Relaxed structures: CdZn7O8

In CdZn7O8, every O atom was replaced by S, Se or Te. Each began in the structure of CdZn7O8, and the atoms and the lattice relaxed within its symmetry.

CdZn7O8 (P3m1), relaxed in PBEsol (VASP):
{"group": "P3m1", "cell": {"a": 3.266, "c": 21.375}, "sites": [["Cd", "1b", "1/3", "2/3", 0.5035], ["O", "1b", "1/3", "2/3", 0.0927], ["O", "1b", "1/3", "2/3", 0.3356], ["O", "1b", "1/3", "2/3", 0.6069], ["O", "1b", "1/3", "2/3", 0.8497], ["O", "1c", "2/3", "1/3", 0.2142], ["O", "1c", "2/3", "1/3", 0.4559], ["O", "1c", "2/3", "1/3", 0.7283], ["O", "1c", "2/3", "1/3", 0.9712], ["Zn", "1b", "1/3", "2/3", 0.0004], ["Zn", "1b", "1/3", "2/3", 0.2434], ["Zn", "1b", "1/3", "2/3", 0.7574], ["Zn", "1c", "2/3", "1/3", 0.1219], ["Zn", "1c", "2/3", "1/3", 0.3648], ["Zn", "1c", "2/3", "1/3", 0.6359], ["Zn", "1c", "2/3", "1/3", 0.8789]]}

CdZn7O8 (P3m1), relaxed in BLYP (SIESTA):
{"group": "P3m1", "cell": {"a": 3.355, "c": 21.847}, "sites": [["Cd", "1b", "1/3", "2/3", 0.5026], ["O", "1b", "1/3", "2/3", 0.0928], ["O", "1b", "1/3", "2/3", 0.3358], ["O", "1b", "1/3", "2/3", 0.6067], ["O", "1b", "1/3", "2/3", 0.8497], ["O", "1c", "2/3", "1/3", 0.2143], ["O", "1c", "2/3", "1/3", 0.4566], ["O", "1c", "2/3", "1/3", 0.7283], ["O", "1c", "2/3", "1/3", 0.9712], ["Zn", "1b", "1/3", "2/3", 0.0003], ["Zn", "1b", "1/3", "2/3", 0.2434], ["Zn", "1b", "1/3", "2/3", 0.7573], ["Zn", "1c", "2/3", "1/3", 0.1219], ["Zn", "1c", "2/3", "1/3", 0.365], ["Zn", "1c", "2/3", "1/3", 0.6359], ["Zn", "1c", "2/3", "1/3", 0.8788]]}

CdZn7S8 (P3m1), relaxed in HSE06 (VASP):
{"group": "P3m1", "cell": {"a": 3.87, "c": 25.47}, "sites": [["Cd", "1b", "1/3", "2/3", 0.5028], ["S", "1b", "1/3", "2/3", 0.0931], ["S", "1b", "1/3", "2/3", 0.3383], ["S", "1b", "1/3", "2/3", 0.6024], ["S", "1b", "1/3", "2/3", 0.8478], ["S", "1c", "2/3", "1/3", 0.2157], ["S", "1c", "2/3", "1/3", 0.4604], ["S", "1c", "2/3", "1/3", 0.7252], ["S", "1c", "2/3", "1/3", 0.9704], ["Zn", "1b", "1/3", "2/3", 0.0007], ["Zn", "1b", "1/3", "2/3", 0.246], ["Zn", "1b", "1/3", "2/3", 0.7554], ["Zn", "1c", "2/3", "1/3", 0.1233], ["Zn", "1c", "2/3", "1/3", 0.3683], ["Zn", "1c", "2/3", "1/3", 0.6328], ["Zn", "1c", "2/3", "1/3", 0.878]]}

CdZn7S8 (P3m1), relaxed in PBEsol (VASP):
{"group": "P3m1", "cell": {"a": 3.819, "c": 25.219}, "sites": [["Cd", "1b", "1/3", "2/3", 0.5033], ["S", "1b", "1/3", "2/3", 0.0929], ["S", "1b", "1/3", "2/3", 0.3379], ["S", "1b", "1/3", "2/3", 0.6028], ["S", "1b", "1/3", "2/3", 0.8479], ["S", "1c", "2/3", "1/3", 0.2154], ["S", "1c", "2/3", "1/3", 0.4597], ["S", "1c", "2/3", "1/3", 0.7254], ["S", "1c", "2/3", "1/3", 0.9704], ["Zn", "1b", "1/3", "2/3", 0.0008], ["Zn", "1b", "1/3", "2/3", 0.2458], ["Zn", "1b", "1/3", "2/3", 0.7557], ["Zn", "1c", "2/3", "1/3", 0.1233], ["Zn", "1c", "2/3", "1/3", 0.368], ["Zn", "1c", "2/3", "1/3", 0.6332], ["Zn", "1c", "2/3", "1/3", 0.8782]]}

CdZn7Se8 (P3m1), relaxed in PBEsol (VASP):
{"group": "P3m1", "cell": {"a": 4.016, "c": 26.512}, "sites": [["Cd", "1b", "1/3", "2/3", 0.5031], ["Se", "1b", "1/3", "2/3", 0.0931], ["Se", "1b", "1/3", "2/3", 0.3385], ["Se", "1b", "1/3", "2/3", 0.602], ["Se", "1b", "1/3", "2/3", 0.8475], ["Se", "1c", "2/3", "1/3", 0.2158], ["Se", "1c", "2/3", "1/3", 0.4606], ["Se", "1c", "2/3", "1/3", 0.7247], ["Se", "1c", "2/3", "1/3", 0.9703], ["Zn", "1b", "1/3", "2/3", 0.0008], ["Zn", "1b", "1/3", "2/3", 0.2462], ["Zn", "1b", "1/3", "2/3", 0.7552], ["Zn", "1c", "2/3", "1/3", 0.1235], ["Zn", "1c", "2/3", "1/3", 0.3687], ["Zn", "1c", "2/3", "1/3", 0.6324], ["Zn", "1c", "2/3", "1/3", 0.878]]}

CdZn7Se8 (P3m1), relaxed in r2SCAN (VASP):
{"group": "P3m1", "cell": {"a": 4.035, "c": 26.671}, "sites": [["Cd", "1b", "1/3", "2/3", 0.5031], ["Se", "1b", "1/3", "2/3", 0.0929], ["Se", "1b", "1/3", "2/3", 0.3383], ["Se", "1b", "1/3", "2/3", 0.6022], ["Se", "1b", "1/3", "2/3", 0.8476], ["Se", "1c", "2/3", "1/3", 0.2156], ["Se", "1c", "2/3", "1/3", 0.4604], ["Se", "1c", "2/3", "1/3", 0.7249], ["Se", "1c", "2/3", "1/3", 0.9702], ["Zn", "1b", "1/3", "2/3", 0.0007], ["Zn", "1b", "1/3", "2/3", 0.2461], ["Zn", "1b", "1/3", "2/3", 0.7554], ["Zn", "1c", "2/3", "1/3", 0.1235], ["Zn", "1c", "2/3", "1/3", 0.3687], ["Zn", "1c", "2/3", "1/3", 0.6328], ["Zn", "1c", "2/3", "1/3", 0.8782]]}

CdZn7Se8 (P3m1), relaxed in BLYP (SIESTA):
{"group": "P3m1", "cell": {"a": 4.187, "c": 27.547}, "sites": [["Cd", "1b", "1/3", "2/3", 0.5023], ["Se", "1b", "1/3", "2/3", 0.0933], ["Se", "1b", "1/3", "2/3", 0.3392], ["Se", "1b", "1/3", "2/3", 0.6013], ["Se", "1b", "1/3", "2/3", 0.8473], ["Se", "1c", "2/3", "1/3", 0.2162], ["Se", "1c", "2/3", "1/3", 0.4617], ["Se", "1c", "2/3", "1/3", 0.7243], ["Se", "1c", "2/3", "1/3", 0.9703], ["Zn", "1b", "1/3", "2/3", 0.0007], ["Zn", "1b", "1/3", "2/3", 0.2467], ["Zn", "1b", "1/3", "2/3", 0.7547], ["Zn", "1c", "2/3", "1/3", 0.1237], ["Zn", "1c", "2/3", "1/3", 0.3696], ["Zn", "1c", "2/3", "1/3", 0.6316], ["Zn", "1c", "2/3", "1/3", 0.8778]]}

CdZn7Te8 (P3m1), relaxed in HSE06 (VASP):
{"group": "P3m1", "cell": {"a": 4.369, "c": 28.832}, "sites": [["Cd", "1b", "1/3", "2/3", 0.5026], ["Te", "1b", "1/3", "2/3", 0.0933], ["Te", "1b", "1/3", "2/3", 0.3397], ["Te", "1b", "1/3", "2/3", 0.6005], ["Te", "1b", "1/3", "2/3", 0.8469], ["Te", "1c", "2/3", "1/3", 0.2165], ["Te", "1c", "2/3", "1/3", 0.4623], ["Te", "1c", "2/3", "1/3", 0.7237], ["Te", "1c", "2/3", "1/3", 0.9701], ["Zn", "1b", "1/3", "2/3", 0.0008], ["Zn", "1b", "1/3", "2/3", 0.2472], ["Zn", "1b", "1/3", "2/3", 0.7544], ["Zn", "1c", "2/3", "1/3", 0.124], ["Zn", "1c", "2/3", "1/3", 0.3701], ["Zn", "1c", "2/3", "1/3", 0.6311], ["Zn", "1c", "2/3", "1/3", 0.8776]]}

CdZn7Te8 (P3m1), relaxed in PBEsol (VASP):
{"group": "P3m1", "cell": {"a": 4.317, "c": 28.503}, "sites": [["Cd", "1b", "1/3", "2/3", 0.5029], ["Te", "1b", "1/3", "2/3", 0.0932], ["Te", "1b", "1/3", "2/3", 0.3395], ["Te", "1b", "1/3", "2/3", 0.6009], ["Te", "1b", "1/3", "2/3", 0.847], ["Te", "1c", "2/3", "1/3", 0.2163], ["Te", "1c", "2/3", "1/3", 0.4619], ["Te", "1c", "2/3", "1/3", 0.7239], ["Te", "1c", "2/3", "1/3", 0.9701], ["Zn", "1b", "1/3", "2/3", 0.0008], ["Zn", "1b", "1/3", "2/3", 0.247], ["Zn", "1b", "1/3", "2/3", 0.7545], ["Zn", "1c", "2/3", "1/3", 0.1239], ["Zn", "1c", "2/3", "1/3", 0.3698], ["Zn", "1c", "2/3", "1/3", 0.6314], ["Zn", "1c", "2/3", "1/3", 0.8776]]}
